Computed properties of Nb3W2Si3 (P63/mcm)

Nb3W2Si3 was modelled from Zr3W2Si3 (P63/mcm; itself made from Zr3Ti2Si3 by substitution) by replacing Zr by Nb.

How was it computed?
We optimised the atoms and lattice with plane-wave PBEsol in GPAW, keeping the symmetry. For comparison we relaxed it with the machine-learned potential MACE-MPA-0.

Computing times, on virtual CPUs of a shared server
Method | k-points | One run
PBEsol (GPAW) | 5×5×6 | 2.8 min on 4 CPUs
MACE-MPA-0 | n/a | under 1 s on 1 CPU
One run is the wall time to compute the 16-atom cell from scratch, at fixed geometry with those k-points, plus any analysis of its bands, orbitals and charges, which differs between methods.

The density of states is a broadened average over interpolated bands, and can be 20% or more from the value at the Fermi level itself.

Where are the atoms?
data_Nb3W2Si3
_symmetry_space_group_name_H-M 'P63/mcm'
_symmetry_Int_Tables_number 193
_cell_length_a 7.409
_cell_length_b 7.409
_cell_length_c 5.134
_cell_angle_alpha 90
_cell_angle_beta 90
_cell_angle_gamma 120
loop_
_atom_site_label
_atom_site_fract_x
_atom_site_fract_y
_atom_site_fract_z
Si1 0 0.3975 0.25
Nb1 0 0.2455 0.75
W1 0.3333 0.6667 0

What does the calculation predict?
Method | Formation energy (eV/atom) | Volume per atom (Å³) | Bulk modulus (GPa) | Density of states within 0.4 eV of E_F (states/eV per atom)
PBEsol | −0.494 | 15.26 | n/a | 0.70
MACE-MPA-0 | −0.434 | 15.61 | 230 | n/a

It has no band gap in PBEsol, and the states at the Fermi level are mainly Nb d and W d.

What is known of its stability?
At 0 K, MACE-MPA-0 finds no imaginary vibration in a supercell of 32 atoms.